Relaxed structures: Sc2AlN3

In Sc2AlN3, one N atom in 12 (next to 3 Al and 3 Sc) was replaced by C or O. All runs used one cell of 24 atoms, in which the atoms and the lattice relaxed.

Sc2AlN3 (P-3m1), relaxed in r2SCAN+rVV10 (VASP):
{"group": "P-3m1", "cell": {"a": 3.087, "c": 7.519}, "sites": [["Al", "1b", 0, 0, 0.5], ["N", "1a", 0, 0, 0], ["N", "2d", "1/3", "2/3", 0.3508], ["Sc", "2d", "1/3", "2/3", 0.8245]]}

C substituting for N (next to 3 Al and 3 Sc) in Sc2AlN3 (P-3m1), 1 in 12, spin-polarized, relaxed in PBEsol (VASP):
{"group": "P3m1", "cell": {"a": 6.184, "c": 7.501}, "sites": [["Al", "1c", "2/3", "1/3", 0.5008], ["Al", "3d", 0.1685, 0.3369, 0.4987], ["C", "1a", 0, 0, 0.3494], ["N", "1b", "1/3", "2/3", 0.6498], ["N", "1c", "2/3", "1/3", 0.9995], ["N", "3d", 0.0002, 0.5001, 0.3501], ["N", "3d", 0.1673, 0.3346, 0.9988], ["N", "3d", 0.3357, 0.1678, 0.6531], ["Sc", "1a", 0, 0, 0.8245], ["Sc", "1b", "1/3", "2/3", 0.1744], ["Sc", "3d", 0.0003, 0.5002, 0.825], ["Sc", "3d", 0.3343, 0.1671, 0.1749]]}

O substituting for N (next to 3 Al and 3 Sc) in Sc2AlN3 (P-3m1), 1 in 12, relaxed in PBEsol (VASP):
{"group": "P3m1", "cell": {"a": 6.135, "c": 7.51}, "sites": [["Al", "1c", "2/3", "1/3", 0.499], ["Al", "3d", 0.1718, 0.3436, 0.5059], ["N", "1b", "1/3", "2/3", 0.6511], ["N", "1c", "2/3", "1/3", 0.0011], ["N", "3d", 0.0009, 0.5004, 0.3509], ["N", "3d", 0.1661, 0.3321, 0.0007], ["N", "3d", 0.3307, 0.1653, 0.6452], ["O", "1a", 0, 0, 0.3484], ["Sc", "1a", 0, 0, 0.8254], ["Sc", "1b", "1/3", "2/3", 0.1734], ["Sc", "3d", 0.3368, 0.1684, 0.1708], ["Sc", "3d", 0.5003, 0.0005, 0.8271]]}

O substituting for N (next to 3 Al and 3 Sc) in Sc2AlN3 (P-3m1), 1 in 12, relaxed in r2SCAN+rVV10 (VASP):
{"group": "P3m1", "cell": {"a": 6.152, "c": 7.543}, "sites": [["Al", "1c", "2/3", "1/3", 0.4989], ["Al", "3d", 0.172, 0.3441, 0.506], ["N", "1b", "1/3", "2/3", 0.6497], ["N", "1c", "2/3", "1/3", 0.0011], ["N", "3d", 0.0011, 0.5005, 0.3521], ["N", "3d", 0.1661, 0.3321, 0.0007], ["N", "3d", 0.3305, 0.1653, 0.644], ["O", "1a", 0, 0, 0.3491], ["Sc", "1a", 0, 0, 0.8248], ["Sc", "1b", "1/3", "2/3", 0.1738], ["Sc", "3d", 0.3367, 0.1684, 0.1712], ["Sc", "3d", 0.5003, 0.0006, 0.8269]]}

O substituting for N (next to 3 Al and 3 Sc) in Sc2AlN3 (P-3m1), 1 in 12, relaxed in PBE (CP2K):
{"group": "P3m1", "cell": {"a": 6.185, "c": 7.573}, "sites": [["Al", "1c", "2/3", "1/3", 0.499], ["Al", "3d", 0.1722, 0.3443, 0.5062], ["N", "1b", "1/3", "2/3", 0.651], ["N", "1c", "2/3", "1/3", 0.0011], ["N", "3d", 0.001, 0.5005, 0.351], ["N", "3d", 0.1661, 0.3322, 0.0007], ["N", "3d", 0.3306, 0.1653, 0.6452], ["O", "1a", 0, 0, 0.3475], ["Sc", "1a", 0, 0, 0.8252], ["Sc", "1b", "1/3", "2/3", 0.1735], ["Sc", "3d", 0.3369, 0.1685, 0.1706], ["Sc", "3d", 0.5003, 0.0005, 0.8273]]}
